Crystal record: Re2WNi12 (I4/m)

This crystal was derived from MoNi4 (I4/m) by replacing Mo by Re, then replacing 33.3% of the Re by W in an ordered pattern.

How was it computed?
r2SCAN: meta-GGA DFT (our DFT code), gave the structure
HSE06: hybrid DFT (our DFT code), relaxed for itself
PBEsol: plane-wave DFT (our DFT code), relaxed for itself
HISS+SOC: hybrid DFT (our DFT code), at the r2SCAN geometry

Computing times, on virtual CPUs of a shared AMD EPYC server
Method | k-points | One run
r2SCAN (our DFT code) | 6×6×6 | 76 s on 1 CPU
PBEsol (our DFT code) | 6×6×6 | 73 s on 1 CPU
r2SCAN-L (VASP) | 6×6×6 | not given
r2SCAN+rVV10 (our DFT code) | 6×6×6 | 62 s on 1 CPU
HISS+SOC (our DFT code) | 6×6×6 | 8.9 min on 16 CPUs
HSE06 (our DFT code) | 6×6×6 | 95 s on 12 CPUs
One run is the wall time to compute the 15-atom cell from scratch, at fixed geometry with those k-points, plus any analysis of its bands, orbitals and charges, which differs between methods.

The properties listed below are for a state with no moment on Ni. HSE06 tends to make a metal's bands too wide and its moments too large, so a GGA is often nearer to measurement. HISS+SOC tends to make a metal's bands too wide and its moments too large, so a GGA is often nearer to measurement. HISS is a doubly range-separated hybrid on PBE, with exact exchange only at middle range. The density of states is a broadened average over interpolated bands, and can be 20% or more from the value at the Fermi level itself.

Where are the atoms?
data_Re2WNi12
_symmetry_space_group_name_H-M 'I4/m'
_symmetry_Int_Tables_number 87
_cell_length_a 5.639
_cell_length_b 5.639
_cell_length_c 10.588
_cell_angle_alpha 90
_cell_angle_beta 90
_cell_angle_gamma 90
loop_
_atom_site_label
_atom_site_fract_x
_atom_site_fract_y
_atom_site_fract_z
Ni1 0.2014 0.4024 0
Ni2 0.2992 0.1027 0.1671
W1 0 0 0
Re1 0 0 0.3327

What does the calculation predict?
Formation energy (eV/atom): r2SCAN gives −0.040, HSE06 gives 0.087, PBEsol gives −0.101
Volume per atom (Å³): r2SCAN gives 11.22, HSE06 gives 11.14, PBEsol gives 11.14
Bulk modulus (GPa): PBEsol gives 272
Density of states within 0.4 eV of E_F (states/eV per atom): r2SCAN gives 0.89, HSE06 gives 0.48, PBEsol gives 0.93, HISS+SOC gives 0.44
Shear modulus (GPa): PBEsol gives 123
Debye temperature from elasticity (K): PBEsol gives 467

It has no band gap in r2SCAN, and the states at the Fermi level are mainly Ni d. It has none in HISS+SOC or HSE06 either.

What is known of its stability?
At 0 K, PBEsol finds no imaginary vibration at the zone centre.